Computed properties of TiMo2 (Fd-3m)

TiMo2 was derived from ZrMo2 (Fd-3m) by replacing Zr by Ti.

How was it computed?
r2SCAN: meta-GGA DFT (VASP), gave the structure
PBEsol: plane-wave DFT (VASP), relaxed for itself
MACE-MPA-0: machine-learned potential, relaxed for itself
LAK: meta-GGA DFT (VASP), relaxed for itself

Computing times, on virtual CPUs of a shared Intel Xeon server
Method | k-points | One run
r2SCAN (VASP) | 9×9×9 | not given
r2SCAN (GPAW) | 9×9×9 | 6 min on 8 CPUs
PBEsol (VASP) | 9×9×9 | not given
LAK (VASP) | 9×9×9 | not given
MACE-MPA-0 | n/a | under 1 s on 1 CPU
One run is the wall time to compute the 6-atom cell from scratch, at fixed geometry with those k-points, plus any analysis of its bands, orbitals and charges, which differs between methods.

The density of states is a broadened average over interpolated bands, and can be 20% or more from the value at the Fermi level itself.

Where are the atoms?
{"space_group": "Fd-3m (No. 227, origin choice 1)", "abc_angstrom": [7.395, 7.395, 7.395], "angles": [90, 90, 90], "sites": [["Ti", "8a", 0, 0, 0], ["Mo", "16d", 0.125, 0.125, 0.625]]}

What is known of its stability?
At 0 K, PBEsol finds no imaginary vibration at the zone centre.

What does the calculation predict?
Formation energy (eV/atom): r2SCAN gives 0.000, PBEsol gives 0.011, MACE-MPA-0 gives 0.024, LAK gives 0.017
Volume per atom (Å³): r2SCAN gives 16.85, PBEsol gives 16.47, MACE-MPA-0 gives 16.68, LAK gives 17.50
Bulk modulus (GPa): PBEsol gives 208, MACE-MPA-0 gives 207
Density of states at E_F (states/eV per atom): r2SCAN gives 0.53, PBEsol gives 0.58, LAK gives 0.51
Shear modulus (GPa): PBEsol gives 67, MACE-MPA-0 gives 72
Debye temperature from elasticity (K): PBEsol gives 380, MACE-MPA-0 gives 394
Highest phonon at Γ (cm⁻¹): PBEsol gives 373, MACE-MPA-0 gives 246

It has no band gap in r2SCAN, and the states at the Fermi level are mainly Mo d and Ti d.

What has been measured?
A sample of this composition has been made, with a cell that fits Im-3m (quoted by Blazina et al., 1982).